Crystal record: Li3NpS4 (C2/c)

This crystal was derived from Na3NpO4 (Fmmm) by replacing Na by Li, then replacing O by S, then rearranging the Li and Np atoms into a pattern of space group C2/c.

Method
Structure relaxed by PBEsol in our DFT code. Relaxed separately: the machine-learned potential MACE-MPA-0.

Computing times, on virtual CPUs of a shared AMD EPYC server
Method | k-points | One run
PBEsol (our DFT code) | 5×5×5 | 2.4 min on 2 CPUs
r2SCAN (VASP) | 5×5×5 | not given
HISS (our DFT code) | 5×5×5 | 21 min on 16 CPUs
HSE06 (our DFT code) | 5×5×5 | 24 min on 16 CPUs
MACE-MPA-0 | n/a | under 1 s on 1 CPU
One run is the wall time to compute the 16-atom cell from scratch, at fixed geometry with those k-points, plus any analysis of its bands, orbitals and charges, which differs between methods.

The formation energy's elemental references include the S8 molecule. In compounds of U, Np and Pu the orbital moment opposes the spin and is usually the larger, so a spin moment doesn't compare with a measured moment. Spin-orbit coupling is strong in a 5f shell, and a method leaves it out unless its name or settings say otherwise. PBEsol: Without a Hubbard U, the 5f levels lie too near the Fermi level, and PBEsol's volumes for magnetic 5f compounds are typically 4 to 5% below the measured ones. Bulk Li3NpS4 (C2/c order) was computed with parallel spins. At its relaxed geometry under PBEsol, one antiparallel start ends about 200 meV per magnetic atom higher, and no other order was tried.

Structure
The crystal is monoclinic (C2/c). Its primitive cell in extended XYZ format, in Å:
16
Lattice="-0.1172 5.2815 7.4091 3.602 -0.0407 7.4385 3.6018 5.2408 0.0284" pbc="T T T"
S 1.639 5.274 7.411
S 5.336 5.209 7.44
S 5.261 5.178 11.229
S 5.373 5.264 3.82
S 3.52 2.588 9.303
S 3.5 7.925 5.513
S 3.425 7.895 9.302
S 3.505 2.558 5.513
Li 3.473 5.241 9.264
Li 3.501 5.241 5.676
Li 5.288 7.862 7.478
Li 5.346 2.58 7.537
Li 5.26 7.862 11.066
Li 3.532 5.241 1.796
Np 1.717 2.621 3.605
Np 3.443 5.241 13.108

Properties
Formation energy (eV/atom): PBEsol gives −1.257, MACE-MPA-0 gives −1.276
Spin moment per atom (μB): PBEsol gives 0.25
Volume per atom (Å³): PBEsol gives 17.90, MACE-MPA-0 gives 18.90

It has no band gap in PBEsol. r2SCAN in the program VASP disagrees on the band gap, giving 0.54 eV. mTASK in the program VASP has no result, as it failed a test of convergence.

Stability
At 0 K, PBEsol finds no imaginary vibration at the zone centre.